Relaxed structures: Cd2Hg3Zn3Te8

In Cd2Hg3Zn3Te8, one Zn atom in 6 (site 2 of 2) was replaced by Al, Ga or Sb. All runs used one cell of 32 atoms, in which the atoms and the lattice relaxed.

Cd2Hg3Zn3Te8 (P-4), relaxed in r2SCAN (VASP):
{"group": "P-4", "cell": {"a": 6.433, "c": 12.642}, "sites": [["Cd", "1a", 0, 0, 0], ["Cd", "1b", 0, 0, 0.5], ["Hg", "1c", 0.5, 0.5, 0], ["Hg", "2g", 0, 0.5, 0.2559], ["Te", "4h", 0.2357, 0.7389, 0.8669], ["Te", "4h", 0.2481, 0.2744, 0.6218], ["Zn", "1d", 0.5, 0.5, 0.5], ["Zn", "2g", 0, 0.5, 0.745]]}

Cd2Hg3Zn3Te8 (P-4), relaxed in PBEsol (VASP):
{"group": "P-4", "cell": {"a": 6.384, "c": 12.508}, "sites": [["Cd", "1a", 0, 0, 0], ["Cd", "1b", 0, 0, 0.5], ["Hg", "1c", 0.5, 0.5, 0], ["Hg", "2g", 0, 0.5, 0.2552], ["Te", "4h", 0.2358, 0.7388, 0.867], ["Te", "4h", 0.2486, 0.2733, 0.6218], ["Zn", "1d", 0.5, 0.5, 0.5], ["Zn", "2g", 0, 0.5, 0.7443]]}

Cd2Hg3Zn3Te8 (P-4), relaxed in GAM (VASP):
{"group": "P-4", "cell": {"a": 6.647, "c": 13.064}, "sites": [["Cd", "1a", 0, 0, 0], ["Cd", "1b", 0, 0, 0.5], ["Hg", "1c", 0.5, 0.5, 0], ["Hg", "2g", 0, 0.5, 0.255], ["Te", "4h", 0.2345, 0.7388, 0.8672], ["Te", "4h", 0.2478, 0.2737, 0.6217], ["Zn", "1d", 0.5, 0.5, 0.5], ["Zn", "2g", 0, 0.5, 0.7446]]}

Al substituting for Zn (site 2 of 2) in Cd2Hg3Zn3Te8 (P-4), 1 in 6, relaxed in r2SCAN (VASP):
{"group": "I-4", "cell": {"a": 9.147, "c": 25.306}, "sites": [["Al", "2d", 0, 0.5, 0.75], ["Cd", "2a", 0, 0, 0], ["Cd", "2b", 0, 0, 0.5], ["Cd", "4e", 0, 0, 0.2519], ["Hg", "4f", 0, 0.5, 0.0028], ["Hg", "8g", 0.2422, 0.2474, 0.3749], ["Te", "8g", 0.0114, 0.7374, 0.8109], ["Te", "8g", 0.0148, 0.7382, 0.3105], ["Te", "8g", 0.0149, 0.2497, 0.5654], ["Te", "8g", 0.0155, 0.2449, 0.0677], ["Zn", "2c", 0, 0.5, 0.25], ["Zn", "8g", 0.2466, 0.248, 0.6276]]}

Al substituting for Zn (site 2 of 2) in Cd2Hg3Zn3Te8 (P-4), 1 in 6, relaxed in PBEsol (VASP):
{"group": "I-4", "cell": {"a": 9.078, "c": 25.037}, "sites": [["Al", "2d", 0, 0.5, 0.75], ["Cd", "2a", 0, 0, 0], ["Cd", "2b", 0, 0, 0.5], ["Cd", "4e", 0, 0, 0.252], ["Hg", "4f", 0, 0.5, 0.0023], ["Hg", "8g", 0.2434, 0.2475, 0.3747], ["Te", "8g", 0.0108, 0.7396, 0.8113], ["Te", "8g", 0.0139, 0.7384, 0.3106], ["Te", "8g", 0.0145, 0.2497, 0.5653], ["Te", "8g", 0.0147, 0.2456, 0.0674], ["Zn", "2c", 0, 0.5, 0.25], ["Zn", "8g", 0.2472, 0.248, 0.6276]]}

Al substituting for Zn (site 2 of 2) in Cd2Hg3Zn3Te8 (P-4), 1 in 6, relaxed in GAM (VASP):
{"group": "I-4", "cell": {"a": 9.44, "c": 26.175}, "sites": [["Al", "2d", 0, 0.5, 0.75], ["Cd", "2a", 0, 0, 0], ["Cd", "2b", 0, 0, 0.5], ["Cd", "4e", 0, 0, 0.2526], ["Hg", "4f", 0, 0.5, 0.0026], ["Hg", "8g", 0.2434, 0.2478, 0.3753], ["Te", "8g", 0.0118, 0.7347, 0.8095], ["Te", "8g", 0.0142, 0.7385, 0.3105], ["Te", "8g", 0.0155, 0.2485, 0.5654], ["Te", "8g", 0.0168, 0.2441, 0.0677], ["Zn", "2c", 0, 0.5, 0.25], ["Zn", "8g", 0.2459, 0.2477, 0.6283]]}

Ga substituting for Zn (site 2 of 2) in Cd2Hg3Zn3Te8 (P-4), 1 in 6, relaxed in r2SCAN (VASP):
{"group": "I-4", "cell": {"a": 9.149, "c": 25.283}, "sites": [["Cd", "2a", 0, 0, 0], ["Cd", "2b", 0, 0, 0.5], ["Cd", "4e", 0, 0, 0.2515], ["Ga", "2d", 0, 0.5, 0.75], ["Hg", "4f", 0, 0.5, 0.0022], ["Hg", "8g", 0.243, 0.248, 0.3744], ["Te", "8g", 0.0115, 0.7393, 0.8115], ["Te", "8g", 0.0144, 0.2494, 0.5655], ["Te", "8g", 0.0151, 0.7384, 0.3105], ["Te", "8g", 0.0153, 0.2461, 0.0673], ["Zn", "2c", 0, 0.5, 0.25], ["Zn", "8g", 0.2468, 0.2481, 0.6274]]}

Ga substituting for Zn (site 2 of 2) in Cd2Hg3Zn3Te8 (P-4), 1 in 6, relaxed in PBEsol (VASP):
{"group": "I-4", "cell": {"a": 9.079, "c": 25.012}, "sites": [["Cd", "2a", 0, 0, 0], ["Cd", "2b", 0, 0, 0.5], ["Cd", "4e", 0, 0, 0.2517], ["Ga", "2d", 0, 0.5, 0.75], ["Hg", "4f", 0, 0.5, 0.002], ["Hg", "8g", 0.2441, 0.2476, 0.3744], ["Te", "8g", 0.0109, 0.7408, 0.8117], ["Te", "8g", 0.0138, 0.7385, 0.3106], ["Te", "8g", 0.0144, 0.2463, 0.0672], ["Te", "8g", 0.0144, 0.2495, 0.5654], ["Zn", "2c", 0, 0.5, 0.25], ["Zn", "8g", 0.2475, 0.248, 0.6276]]}

Ga substituting for Zn (site 2 of 2) in Cd2Hg3Zn3Te8 (P-4), 1 in 6, relaxed in GAM (VASP):
{"group": "I-4", "cell": {"a": 9.448, "c": 26.18}, "sites": [["Cd", "2a", 0, 0, 0], ["Cd", "2b", 0, 0, 0.5], ["Cd", "4e", 0, 0, 0.2519], ["Ga", "2d", 0, 0.5, 0.75], ["Hg", "4f", 0, 0.5, 0.0017], ["Hg", "8g", 0.2433, 0.2482, 0.3751], ["Te", "8g", 0.0119, 0.7386, 0.8108], ["Te", "8g", 0.0143, 0.7387, 0.3104], ["Te", "8g", 0.0157, 0.2481, 0.5656], ["Te", "8g", 0.0162, 0.2458, 0.067], ["Zn", "2c", 0, 0.5, 0.25], ["Zn", "8g", 0.2472, 0.2473, 0.628]]}

Sb substituting for Zn (site 2 of 2) in Cd2Hg3Zn3Te8 (P-4), 1 in 6, relaxed in r2SCAN (VASP):
{"group": "I-4", "cell": {"a": 9.232, "c": 25.407}, "sites": [["Cd", "2a", 0, 0, 0], ["Cd", "2b", 0, 0, 0.5], ["Cd", "4e", 0, 0, 0.2522], ["Hg", "4f", 0, 0.5, 0.5041], ["Hg", "8g", 0.2359, 0.2539, 0.3769], ["Sb", "2d", 0, 0.5, 0.75], ["Te", "8g", 0.0107, 0.7631, 0.8186], ["Te", "8g", 0.0151, 0.2453, 0.5673], ["Te", "8g", 0.0153, 0.2526, 0.0631], ["Te", "8g", 0.0155, 0.7375, 0.3105], ["Zn", "2c", 0, 0.5, 0.25], ["Zn", "8g", 0.2433, 0.7454, 0.3745]]}

Sb substituting for Zn (site 2 of 2) in Cd2Hg3Zn3Te8 (P-4), 1 in 6, relaxed in PBEsol (VASP):
{"group": "I-4", "cell": {"a": 9.156, "c": 25.135}, "sites": [["Cd", "2a", 0, 0, 0], ["Cd", "2b", 0, 0, 0.5], ["Cd", "4e", 0, 0, 0.2524], ["Hg", "4f", 0, 0.5, 0.5036], ["Hg", "8g", 0.2371, 0.2531, 0.3763], ["Sb", "2d", 0, 0.5, 0.75], ["Te", "8g", 0.0103, 0.7637, 0.8188], ["Te", "8g", 0.0139, 0.2523, 0.0632], ["Te", "8g", 0.0142, 0.2458, 0.567], ["Te", "8g", 0.0149, 0.7378, 0.3106], ["Zn", "2c", 0, 0.5, 0.25], ["Zn", "8g", 0.2432, 0.7458, 0.3748]]}

Sb substituting for Zn (site 2 of 2) in Cd2Hg3Zn3Te8 (P-4), 1 in 6, relaxed in GAM (VASP):
{"group": "I-4", "cell": {"a": 9.515, "c": 26.426}, "sites": [["Cd", "2a", 0, 0, 0], ["Cd", "2b", 0, 0, 0.5], ["Cd", "4e", 0, 0, 0.2513], ["Hg", "4f", 0, 0.5, 0.5027], ["Hg", "8g", 0.2355, 0.253, 0.3769], ["Sb", "2d", 0, 0.5, 0.75], ["Te", "8g", 0.0119, 0.7569, 0.8171], ["Te", "8g", 0.0151, 0.2456, 0.5665], ["Te", "8g", 0.0158, 0.2508, 0.0637], ["Te", "8g", 0.016, 0.7382, 0.3103], ["Zn", "2c", 0, 0.5, 0.25], ["Zn", "8g", 0.2424, 0.7474, 0.3745]]}
